Relaxed structures: V3Zn3Al

Films of V3Zn3Al with (0001) faces were cut to different thicknesses. Each has the bulk's composition, and bare surfaces. Indices refer to the conventional cell of the ordered crystal (P63/m). The in-plane lattice was held at the bulk's, and all atoms relaxed.

V3Zn3Al (P63/m), relaxed in PBEsol (VASP):
{"group": "P6_3/m", "cell": {"a": 7.078, "c": 4.359}, "sites": [["Al", "2d", "1/3", "2/3", 0.75], ["V", "6h", 0.1037, 0.4798, 0.25], ["Zn", "6h", 0.0481, 0.2385, 0.75]]}

The (0001) surface of V3Zn3Al (P63/m), 4.3 Å film, relaxed in r2SCAN (VASP):
14
Lattice="7.1172 0 0 -3.5586 6.1637 0 0 0 15.1745" pbc="T T F"
Al 3.559 2.055 6.229
Zn 5.631 0.298 6.334
Zn 1.001 1.138 6.334
Zn 4.043 4.728 6.334
V -0.937 3.014 6.707
V 1.417 3.846 6.707
V -0.48 5.468 6.707
V 4.039 0.696 8.468
V 2.142 2.318 8.468
V 4.495 3.15 8.468
Zn -0.485 1.436 8.84
Zn 2.557 5.026 8.84
Zn -2.073 5.865 8.84
Al 0 4.109 8.945

The (0001) surface of V3Zn3Al (P63/m), 4.3 Å film, relaxed in PBEsol (VASP):
14
Lattice="7.0781 0 0 -3.539 6.1298 0 0 0 15.1745" pbc="T T F"
Al 3.539 2.043 6.203
Zn 5.606 0.293 6.33
Zn 0.99 1.129 6.33
Zn 4.021 4.708 6.33
V -0.939 2.997 6.741
V 1.413 3.818 6.741
V -0.474 5.445 6.741
V 4.013 0.685 8.433
V 2.126 2.312 8.433
V 4.478 3.132 8.433
Zn -0.482 1.422 8.844
Zn 2.549 5.001 8.844
Zn -2.066 5.837 8.844
Al 0 4.087 8.971

The (0001) surface of V3Zn3Al (P63/m), 6.5 Å film, relaxed in r2SCAN (VASP):
21
Lattice="7.1172 0 0 -3.5586 6.1637 0 0 0 17.349" pbc="T T F"
Zn 5.61 0.312 6.357
Zn 1.024 1.149 6.357
Zn 4.042 4.702 6.357
Al 3.559 2.055 6.455
V -0.933 3.029 6.555
V 1.402 3.841 6.555
V -0.469 5.457 6.555
V 4.054 0.561 8.674
Zn -0.508 1.44 8.674
V 2.017 2.372 8.674
V 4.605 3.231 8.674
Al 0 4.109 8.674
Zn 2.565 5.004 8.674
Zn -2.058 5.884 8.674
V -0.933 3.029 10.793
V 1.402 3.841 10.793
V -0.469 5.457 10.793
Al 3.559 2.055 10.894
Zn 5.61 0.312 10.992
Zn 1.024 1.149 10.992
Zn 4.042 4.702 10.992

The (0001) surface of V3Zn3Al (P63/m), 6.5 Å film, relaxed in PBEsol (VASP):
21
Lattice="7.0781 0 0 -3.539 6.1298 0 0 0 17.349" pbc="T T F"
Zn 5.579 0.303 6.365
Zn 1.012 1.147 6.365
Zn 4.026 4.68 6.365
Al 3.539 2.043 6.467
V -0.924 3.017 6.571
V 1.388 3.821 6.571
V -0.464 5.421 6.571
V 4.03 0.555 8.674
Zn -0.513 1.428 8.674
V 2.005 2.362 8.674
V 4.582 3.213 8.674
Al 0 4.087 8.674
Zn 2.559 4.971 8.674
Zn -2.046 5.86 8.674
V -0.924 3.017 10.778
V 1.388 3.821 10.778
V -0.464 5.421 10.778
Al 3.539 2.043 10.882
Zn 5.579 0.303 10.984
Zn 1.012 1.147 10.984
Zn 4.026 4.68 10.984

The (0001) surface of V3Zn3Al (P63/m), 8.7 Å film, relaxed in r2SCAN (VASP):
28
Lattice="7.1172 0 0 -3.5586 6.1637 0 0 0 19.5234" pbc="T T F"
Zn 5.629 0.309 6.305
Zn 1.011 1.134 6.305
Al 3.559 2.055 6.326
Zn 4.035 4.721 6.305
V -0.912 3.019 6.622
V 1.4 3.865 6.622
V -0.488 5.444 6.622
V 4.078 0.627 8.528
V 2.062 2.318 8.528
V 4.535 3.219 8.528
Zn -0.505 1.465 8.69
Zn 2.542 4.994 8.69
Zn -2.038 5.868 8.69
Al 0 4.109 8.822
Al 3.559 2.055 10.701
Zn 5.596 0.295 10.834
Zn 1.016 1.169 10.834
Zn 4.063 4.699 10.834
V -0.977 2.945 10.996
V 1.496 3.845 10.996
V -0.52 5.537 10.996
V 4.047 0.72 12.901
V 2.159 2.299 12.901
V 4.47 3.145 12.901
Zn -0.476 1.443 13.218
Al 0 4.109 13.197
Zn 2.547 5.03 13.218
Zn -2.071 5.855 13.218

The (0001) surface of V3Zn3Al (P63/m), 8.7 Å film, relaxed in PBEsol (VASP):
28
Lattice="7.0781 0 0 -3.539 6.1298 0 0 0 19.5234" pbc="T T F"
Zn 5.601 0.302 6.329
Zn 1 1.129 6.329
Al 3.539 2.043 6.315
Zn 4.017 4.699 6.329
V -0.906 3.001 6.659
V 1.393 3.845 6.659
V -0.487 5.413 6.659
V 4.052 0.621 8.508
V 2.05 2.31 8.508
V 4.514 3.199 8.508
Zn -0.511 1.455 8.704
Zn 2.535 4.96 8.704
Zn -2.024 5.845 8.704
Al 0 4.087 8.851
Al 3.539 2.043 10.672
Zn 5.563 0.284 10.819
Zn 1.004 1.17 10.819
Zn 4.05 4.675 10.819
V -0.975 2.931 11.015
V 1.489 3.82 11.015
V -0.513 5.509 11.015
V 4.026 0.716 12.864
V 2.146 2.285 12.864
V 4.445 3.128 12.864
Zn -0.478 1.43 13.194
Al 0 4.087 13.209
Zn 2.539 5.001 13.194
Zn -2.062 5.828 13.194

The (0001) surface of V3Zn3Al (P63/m), 10.9 Å film, relaxed in r2SCAN (VASP):
35
Lattice="7.1172 0 0 -3.5586 6.1637 0 0 0 21.6979" pbc="T T F"
Zn 5.617 0.311 6.296
Zn 1.02 1.144 6.296
Zn 4.039 4.709 6.296
Al 3.559 2.055 6.372
V -0.921 3.029 6.572
V 1.396 3.852 6.572
V -0.475 5.447 6.572
V 4.074 0.617 8.601
Zn -0.501 1.449 8.646
V 2.056 2.327 8.601
V 4.546 3.22 8.601
Zn 2.554 5.006 8.646
Zn -2.054 5.873 8.646
Al 0 4.109 8.733
Zn 5.58 0.301 10.849
Zn 1.03 1.18 10.849
Al 3.559 2.055 10.849
V -0.97 2.951 10.849
V 1.488 3.848 10.849
Zn 4.066 4.682 10.849
V -0.518 5.528 10.849
Al 0 4.109 12.965
V 4.074 0.617 13.097
Zn -0.501 1.449 13.052
V 2.056 2.327 13.097
V 4.546 3.22 13.097
Zn 2.554 5.006 13.052
Zn -2.054 5.873 13.052
V -0.921 3.029 15.125
V 1.396 3.852 15.125
V -0.475 5.447 15.125
Al 3.559 2.055 15.326
Zn 5.617 0.311 15.401
Zn 1.02 1.144 15.401
Zn 4.039 4.709 15.401

The (0001) surface of V3Zn3Al (P63/m), 10.9 Å film, relaxed in PBEsol (VASP):
35
Lattice="7.0781 0 0 -3.539 6.1298 0 0 0 21.6979" pbc="T T F"
Zn 5.587 0.304 6.339
Zn 1.009 1.139 6.339
Zn 4.021 4.686 6.339
Al 3.539 2.043 6.387
V -0.912 3.015 6.6
V 1.384 3.832 6.6
V -0.472 5.412 6.6
V 4.048 0.615 8.608
V 2.047 2.317 8.608
V 4.522 3.199 8.608
Zn -0.505 1.44 8.666
Al 0 4.087 8.747
Zn 2.545 4.972 8.666
Zn -2.04 5.847 8.666
Zn 5.549 0.294 10.849
Zn 1.019 1.178 10.849
Al 3.539 2.043 10.849
V -0.962 2.938 10.849
V 1.476 3.827 10.849
Zn 4.05 4.658 10.849
V -0.513 5.494 10.849
Zn -0.505 1.44 13.032
Al 0 4.087 12.951
Zn 2.545 4.972 13.032
Zn -2.04 5.847 13.032
V 4.048 0.615 13.09
V 2.047 2.317 13.09
V 4.522 3.199 13.09
V -0.912 3.015 15.098
V 1.384 3.832 15.098
V -0.472 5.412 15.098
Al 3.539 2.043 15.311
Zn 5.587 0.304 15.359
Zn 1.009 1.139 15.359
Zn 4.021 4.686 15.359
